Relaxed structures: Mg2Zn3Al2

Films of Mg2Zn3Al2 were cut with (010), (100) or (110) faces. Each has the bulk's composition, and bare surfaces. Indices refer to the conventional cell of the ordered crystal (C2/m). The in-plane lattice was held at the bulk's, and all atoms relaxed.

Mg2Zn3Al2 (C2/m), relaxed in PBEsol:
{"group": "C2/m", "cell": {"a": 9.146, "b": 4.088, "c": 6.31, "beta": 98.24}, "sites": [["Al", "4i", 0.1473, 0, 0.4276], ["Mg", "4i", 0.0681, 0.5, 0.7348], ["Zn", "2a", 0, 0, 0], ["Zn", "4i", 0.2209, 0.5, 0.1491]]}

Mg2Zn3Al2 (C2/m), relaxed in r2SCAN+D4:
{"group": "C2/m", "cell": {"a": 9.122, "b": 4.074, "c": 6.305, "beta": 98.41}, "sites": [["Al", "4i", 0.1471, 0, 0.4286], ["Mg", "4i", 0.0691, 0.5, 0.7343], ["Zn", "2a", 0, 0, 0], ["Zn", "4i", 0.2191, 0.5, 0.1512]]}

The (010) surface of Mg2Zn3Al2 (C2/m), 10.2 Å film, relaxed in r2SCAN:
35
Lattice="6.3257 0.0418 0 -1.4014 9.0512 0 0 0 21.1338" pbc="T T F"
Mg 4.683 0.643 6.241
Mg 0.242 8.45 6.241
Al 3.156 3.269 6.449
Al 1.768 5.824 6.449
Zn -0.701 4.526 6.492
Zn 0.692 2.083 6.594
Zn 4.233 7.01 6.594
Al 2.57 1.312 8.395
Al 2.354 7.781 8.395
Zn 0 0 8.488
Zn 4.996 2.552 8.507
Zn -0.072 6.541 8.507
Mg 1.112 3.924 8.586
Mg 3.813 5.169 8.586
Mg 4.56 0.581 10.567
Zn 0.629 1.973 10.567
Al 3.138 3.083 10.567
Zn -0.701 4.526 10.567
Al 1.786 6.01 10.567
Zn 4.296 7.12 10.567
Mg 0.364 8.512 10.567
Mg 1.112 3.924 12.547
Mg 3.813 5.169 12.547
Zn 0 0 12.645
Zn 4.996 2.552 12.627
Zn -0.072 6.541 12.627
Al 2.57 1.312 12.739
Al 2.354 7.781 12.739
Zn 0.692 2.083 14.54
Zn 4.233 7.01 14.54
Zn -0.701 4.526 14.642
Al 3.156 3.269 14.685
Al 1.768 5.824 14.685
Mg 4.683 0.643 14.893
Mg 0.242 8.45 14.893

The (010) surface of Mg2Zn3Al2 (C2/m), 10.2 Å film, relaxed in PBEsol:
35
Lattice="6.3099 0.0491 0 -1.3874 9.043 0 0 0 21.1338" pbc="T T F"
Mg 4.664 0.628 6.207
Mg 0.258 8.464 6.207
Al 3.158 3.261 6.433
Zn -0.694 4.521 6.448
Al 1.764 5.831 6.433
Zn 0.668 2.103 6.574
Zn 4.255 6.989 6.574
Al 2.547 1.313 8.39
Al 2.376 7.779 8.39
Zn 0 0 8.468
Zn 4.994 2.53 8.501
Zn -0.072 6.562 8.501
Mg 1.099 3.937 8.574
Mg 3.823 5.155 8.574
Mg 4.562 0.572 10.567
Zn 0.609 1.995 10.567
Al 3.132 3.073 10.567
Zn -0.694 4.521 10.567
Al 1.791 6.019 10.567
Zn 4.313 7.097 10.567
Mg 0.361 8.52 10.567
Zn 4.994 2.53 12.633
Mg 1.099 3.937 12.56
Mg 3.823 5.155 12.56
Zn -0.072 6.562 12.633
Zn 0 0 12.666
Al 2.547 1.313 12.744
Al 2.376 7.779 12.744
Zn 0.668 2.103 14.559
Zn 4.255 6.989 14.559
Al 3.158 3.261 14.701
Zn -0.694 4.521 14.686
Al 1.764 5.831 14.701
Mg 4.664 0.628 14.927
Mg 0.258 8.464 14.927

The (010) surface of Mg2Zn3Al2 (C2/m), 10.2 Å film, relaxed in r2SCAN+D4:
35
Lattice="6.3053 0.0412 0 -1.3975 9.0154 0 0 0 21.1338" pbc="T T F"
Mg 4.665 0.637 6.247
Mg 0.243 8.42 6.247
Al 3.145 3.254 6.458
Zn -0.699 4.508 6.504
Al 1.763 5.803 6.458
Zn 0.685 2.077 6.605
Zn 4.222 6.98 6.605
Al 2.559 1.305 8.405
Al 2.349 7.752 8.405
Zn 0 0 8.496
Zn 4.979 2.54 8.517
Zn -0.071 6.516 8.517
Mg 1.107 3.909 8.59
Mg 3.801 5.147 8.59
Mg 4.542 0.584 10.567
Zn 0.629 1.961 10.567
Al 3.127 3.084 10.567
Zn -0.699 4.508 10.567
Al 1.781 5.973 10.567
Zn 4.279 7.095 10.567
Mg 0.366 8.473 10.567
Mg 1.107 3.909 12.544
Mg 3.801 5.147 12.544
Zn 0 0 12.638
Zn 4.979 2.54 12.617
Zn -0.071 6.516 12.617
Al 2.559 1.305 12.729
Al 2.349 7.752 12.729
Zn 0.685 2.077 14.529
Zn 4.222 6.98 14.529
Zn -0.699 4.508 14.63
Al 3.145 3.254 14.676
Al 1.763 5.803 14.676
Mg 4.665 0.637 14.887
Mg 0.243 8.42 14.887

The (100) surface of Mg2Zn3Al2 (C2/m), 9.1 Å film, relaxed in r2SCAN:
14
Lattice="4.089 0 0 0 6.3258 0 0 0 21.5436" pbc="T T F"
Mg 0 2.05 7.154
Zn 0 5.381 7.259
Al 2.044 3.957 7.597
Zn 2.044 0.251 7.943
Zn 0 0.573 9.602
Al 2.044 2.212 9.672
Mg 0 4.218 9.926
Mg 2.044 6.24 11.618
Al 0 1.921 11.872
Zn 2.044 3.56 11.941
Zn 0 3.882 13.6
Al 0 0.176 13.946
Zn 2.044 5.077 14.285
Mg 2.044 2.083 14.389

The (100) surface of Mg2Zn3Al2 (C2/m), 9.1 Å film, relaxed in PBEsol:
14
Lattice="4.0873 0 0 0 6.3099 0 0 0 21.5436" pbc="T T F"
Mg 0 2.025 7.122
Zn 0 5.368 7.251
Al 2.044 3.935 7.605
Zn 2.044 0.24 7.972
Zn 0 0.583 9.591
Al 2.044 2.213 9.687
Mg 0 4.229 9.934
Mg 2.044 6.203 11.609
Al 0 1.91 11.856
Zn 2.044 3.539 11.953
Zn 0 3.883 13.572
Al 0 0.188 13.938
Zn 2.044 5.064 14.293
Mg 2.044 2.098 14.422

The (110) surface of Mg2Zn3Al2 (C2/m), 11.1 Å film, relaxed in r2SCAN:
21
Lattice="6.3257 0.0382 0 -0.7007 4.9659 0 0 0 23.6233" pbc="T T F"
Mg 1.787 0.34 6.589
Zn 0.008 2.413 7.371
Zn 4.986 4.708 7.371
Al 2.703 2.985 7.476
Al 3.704 0.533 8.692
Zn 0.714 4.274 9.298
Mg 4.6 3.09 9.644
Mg 1.703 1.91 10.104
Zn 5.635 0.671 10.752
Al 2.537 4.504 11.316
Zn 0.02 3.303 11.812
Al 3.829 2.141 12.307
Zn 1.431 1.007 12.871
Mg 4.663 4.734 13.519
Mg 1.766 3.555 13.98
Zn 5.652 2.371 14.325
Al 3.363 1.146 14.931
Al 3.663 3.659 16.147
Zn 1.38 1.937 16.252
Zn 0.032 4.194 16.253
Mg 5.28 1.338 17.034

The (110) surface of Mg2Zn3Al2 (C2/m), 11.1 Å film, relaxed in PBEsol:
21
Lattice="6.3099 0.0448 0 -0.6937 4.9618 0 0 0 23.6233" pbc="T T F"
Mg 1.843 0.332 6.562
Zn -0.004 2.296 7.447
Zn 5.037 4.639 7.374
Al 2.742 2.966 7.468
Al 3.756 0.534 8.687
Zn 0.737 4.268 9.257
Mg 4.608 3.086 9.671
Mg 1.703 1.902 10.077
Zn 5.651 0.67 10.797
Al 2.539 4.501 11.307
Zn 0.024 3.301 11.812
Al 3.818 2.146 12.316
Zn 1.399 1.015 12.826
Mg 4.654 4.744 13.547
Mg 1.749 3.561 13.952
Zn 5.62 2.379 14.367
Al 3.295 1.151 14.937
Zn 1.32 2.008 16.25
Al 3.615 3.68 16.156
Zn 0.052 4.306 16.177
Mg 5.208 1.353 17.061

The (110) surface of Mg2Zn3Al2 (C2/m), 11.1 Å film, relaxed in r2SCAN+D4:
21
Lattice="6.3053 0.0376 0 -0.6987 4.9466 0 0 0 23.6233" pbc="T T F"
Mg 1.793 0.336 6.592
Zn 0.005 2.387 7.393
Zn 4.979 4.686 7.384
Al 2.706 2.972 7.482
Al 3.7 0.535 8.7
Zn 0.717 4.257 9.299
Mg 4.587 3.083 9.654
Mg 1.701 1.904 10.106
Zn 5.622 0.673 10.764
Al 2.529 4.486 11.318
Zn 0.02 3.29 11.812
Al 3.816 2.133 12.306
Zn 1.421 0.999 12.859
Mg 4.644 4.715 13.517
Mg 1.758 3.536 13.969
Zn 5.628 2.362 14.324
Al 3.344 1.137 14.923
Al 3.639 3.646 16.141
Zn 1.366 1.932 16.24
Zn 0.035 4.193 16.231
Mg 5.251 1.336 17.032
